Relaxed structures: KF

Films of KF with (001) faces were cut to different thicknesses. Each has the bulk's composition, and bare surfaces. The in-plane lattice was held at the bulk's, and all atoms relaxed.

The (001) surface of KF (Fm-3m), 8.1 Å film, relaxed in PBE (GPAW):
6
Lattice="3.8278 0 0 0 3.8278 0 0 0 18.4213" pbc="T T F"
F 0 0 6.529
K 1.914 1.914 6.511
K 0 0 9.211
F 1.914 1.914 9.211
F 0 0 11.892
K 1.914 1.914 11.91

The (001) surface of KF (Fm-3m), 10.8 Å film, relaxed in PBE (GPAW):
8
Lattice="3.8278 0 0 0 3.8278 0 0 0 21.132" pbc="T T F"
F 0 0 6.532
K 1.914 1.914 6.507
K 0 0 9.212
F 1.914 1.914 9.195
F 0 0 11.937
K 1.914 1.914 11.92
K 0 0 14.625
F 1.914 1.914 14.6

The (001) surface of KF (Fm-3m), 13.6 Å film, relaxed in PBE (GPAW):
10
Lattice="3.8278 0 0 0 3.8278 0 0 0 23.8426" pbc="T T F"
F 0 0 6.529
K 1.914 1.914 6.506
K 0 0 9.208
F 1.914 1.914 9.196
F 0 0 11.921
K 1.914 1.914 11.921
K 0 0 14.635
F 1.914 1.914 14.647
F 0 0 17.313
K 1.914 1.914 17.336

The (001) surface of KF (Fm-3m), 16.3 Å film, relaxed in PBE (GPAW):
12
Lattice="3.8278 0 0 0 3.8278 0 0 0 26.5533" pbc="T T F"
F 0 0 6.53
K 1.914 1.914 6.507
K 0 0 9.208
F 1.914 1.914 9.196
F 0 0 11.922
K 1.914 1.914 11.918
K 0 0 14.635
F 1.914 1.914 14.631
K 1.914 1.914 17.345
F 0 0 17.358
K 0 0 20.047
F 1.914 1.914 20.024
